Crystal record: CaCu6As2 (P4/mmm)

This crystal was derived from SrCu6As2 (P4/mmm) by replacing Sr by La, then replacing La by Ca.

How was it computed?
Structure relaxed by r2SCAN in the program VASP. Also run on that structure: the hybrid HSE06 (VASP). Relaxed separately: PBEsol (GPAW) and the machine-learned potential SevenNet-0.

Computing times, on virtual CPUs of a shared Intel Xeon server
Method | k-points | One run
r2SCAN (VASP) | 8×8×4 | not given
r2SCAN (GPAW) | 8×8×4 | 1.9 min on 8 CPUs
PBEsol (GPAW) | 8×8×4 | 2.5 min on 2 CPUs
mBEEF (VASP) | 8×8×4 | not given
revTPSS (VASP) | 8×8×4 | not given
HSE06 (VASP) | 8×8×4 | not given
SevenNet-0 | n/a | under 1 s on 1 CPU
One run is the wall time to compute the 9-atom cell from scratch, at fixed geometry with those k-points, plus any analysis of its bands, orbitals and charges, which differs between methods. HSE06 (VASP) takes its exact exchange from every second k-point along each axis.

HSE06 tends to make a metal's bands too wide and its moments too large, so a GGA is often nearer to measurement. The density of states is a broadened average over interpolated bands, and can be 20% or more from the value at the Fermi level itself.

Where are the atoms?
The crystal is tetragonal, P4/mmm (No. 123), with a = 4.024 Å, c = 8.491 Å. Its sites are Cu 1b (0, 0, 1/2), 1d (1/2, 1/2, 1/2), 4i (0, 1/2, 0.327); As 2h (1/2, 1/2, 0.172); Ca 1a (0, 0, 0).

What does the calculation predict?
Property | r2SCAN | HSE06 | PBEsol | SevenNet-0
Formation energy (eV/atom) | −0.289 | n/a | −0.248 | −0.211
Volume per atom (Å³) | 15.28 | n/a | 14.90 | 16.00
Density of states at E_F (states/eV per atom) | 0.30 | 0.21 | 0.31 | n/a

It has no band gap in r2SCAN. It has none in HSE06 either.

What is known of its stability?
At 0 K, SevenNet-0 finds almost no stiffness against one strain.